Relaxed structures: TiNi7

One point defect at a time was put into TiNi7: Ti-on-Ni antisite (site 1 of 3); Ni vacancy (site 2 of 3). The perfect cell has 24 atoms. Its lattice was held, and the atoms relaxed.

A neutral Ti-on-Ni antisite (site 1 of 3) in TiNi7 (P-6m2), 24-atom cell, spin-polarized, relaxed in r2SCAN:
{"group": "R32", "cell": {"a": 8.649, "c": 12.187}, "sites": [["Ni", "6c", 0, 0, 0.1665], ["Ni", "9d", 0, 0.1644, 0], ["Ni", "9e", 0, 0.4966, 0.5], ["Ni", "18f", 0.0003, 0.1684, 0.6683], ["Ni", "18f", 0.0026, 0.4959, 0.8324], ["Ti", "3b", 0, 0, 0.5], ["Ti", "9d", 0, 0.6646, 0]]}

A neutral Ti-on-Ni antisite (site 1 of 3) in TiNi7 (P-6m2), 24-atom cell, spin-polarized, relaxed in PBEsol:
{"group": "R32", "cell": {"a": 8.621, "c": 12.112}, "sites": [["Ni", "6c", 0, 0, 0.1662], ["Ni", "9d", 0, 0.1645, 0], ["Ni", "9e", 0, 0.4974, 0.5], ["Ni", "18f", 0, 0.1678, 0.3315], ["Ni", "18f", 0.0025, 0.4961, 0.8322], ["Ti", "3b", 0, 0, 0.5], ["Ti", "9d", 0, 0.6656, 0]]}

A neutral Ni vacancy (site 2 of 3) in TiNi7 (P-6m2), 24-atom cell, spin-polarized, relaxed in r2SCAN:
23
Lattice="4.9933 0 4.0624 -2.4967 4.3243 4.0624 -2.4967 -4.3243 4.0624" pbc="T T T"
Ni -1.225 2.164 4.041
Ti -2.426 -4.201 4.067
Ni 1.261 -2.158 4.073
Ti -0.071 -0.123 4.058
Ni 2.507 -0.021 4.084
Ni 1.207 2.124 4.06
Ni -2.476 -1.447 6.042
Ni -1.21 -3.584 6.104
Ni 1.213 -3.58 6.099
Ni -0.014 -1.501 6.093
Ni 2.512 -1.456 6.145
Ni -1.286 0.74 6.088
Ni 1.278 0.739 6.089
Ni 3.717 0.737 6.094
Ni -3.701 0.763 6.094
Ni -2.494 2.84 6.083
Ni 2.496 2.848 6.099
Ni -0.009 2.888 6.094
Ni 1.237 -2.141 8.134
Ni -2.494 -0.013 8.114
Ti 0 0 8.125
Ni 2.473 0 8.116
Ni 1.261 2.217 8.127

A neutral Ni vacancy (site 2 of 3) in TiNi7 (P-6m2), 24-atom cell, spin-polarized, relaxed in PBEsol:
23
Lattice="4.9775 0 4.0372 -2.4887 4.3106 4.0372 -2.4887 -4.3106 4.0372" pbc="T T T"
Ti -2.426 -4.207 4.043
Ti -0.059 -0.106 4.032
Ni 1.211 2.129 4.035
Ni -1.224 2.16 4.022
Ni 2.495 -0.02 4.052
Ni -2.472 -1.442 6.015
Ni -1.214 -3.571 6.059
Ni 1.209 -3.569 6.058
Ni -0.018 -1.489 6.05
Ni 2.502 -1.449 6.096
Ni -1.282 0.737 6.054
Ni 1.269 0.733 6.051
Ni 3.703 0.736 6.056
Ni -3.697 0.76 6.062
Ni -2.492 2.837 6.052
Ni 2.488 2.845 6.061
Ni -0.009 2.879 6.056
Ni 1.248 -2.141 8.078
Ni -2.481 -0.013 8.065
Ti 0.006 -0.003 8.074
Ni 2.478 -0.011 8.071
Ni -1.229 2.155 8.084
Ni 1.25 2.197 8.077
